Crystal record: Sr3RuO6 (R-3)

The starting structure is a calculated one from the Alexandria database (agm006022777).

Structure relaxed by r2SCAN in the program VASP. Relaxed separately: the machine-learned potential SevenNet-l3i5.

Computing times, on virtual CPUs of a shared Intel Xeon server
Method | k-points | One run
r2SCAN (VASP) | 5×5×5 | not given
r2SCAN (GPAW) | 5×5×5 | 21 min on 8 CPUs
MS-PBEl (VASP) | 5×5×5 | not given
SevenNet-l3i5 | n/a | 1 s on 1 CPU
One run is the wall time to compute the 20-atom cell from scratch, at fixed geometry with those k-points, plus any analysis of its bands, orbitals and charges, which differs between methods.

r2SCAN tends to overstate a metal's moments. r2SCAN often misses the gap of magnetic compounds like this one. The density of states is a broadened average over interpolated bands, and can be 20% or more from the value at the Fermi level itself. Bulk Sr3RuO6 was computed with parallel spins. At its relaxed geometry under PBEsol, one antiparallel start ends about 35 meV per magnetic atom higher, and no other order was tried. A review of the runs doubts the density of states, as the average over energy may be far from the value at the Fermi level itself, and can even change the other way.

Trigonal, R-3 (No. 148, hexagonal axes), with a = 9.832 Å, c = 11.359 Å
O 18f (0.0253, 0.1753, 0.4060), 18f (0.1727, 0.1462, 0.0981)
Sr 18f (0.0413, 0.2697, 0.2023)
Ru 3a (0, 0, 0), 3b (0, 0, 1/2)

At 0 K, SevenNet-l3i5 finds no imaginary vibration at the zone centre.

Property | Method and value
Formation energy (eV/atom) | r2SCAN gives −2.346, SevenNet-l3i5 gives −2.098
Spin moment per atom (μB) | r2SCAN gives 0.20
Volume per atom (Å³) | r2SCAN gives 15.85, SevenNet-l3i5 gives 16.26
Bulk modulus (GPa) | SevenNet-l3i5 gives 90
Density of states within 0.4 eV of E_F (states/eV per atom) | r2SCAN gives 0.37

It has no band gap in r2SCAN, and the states at the Fermi level are mainly Ru d and O p. The hybrid HSE06 in the program VASP has no result, as it failed a test of convergence.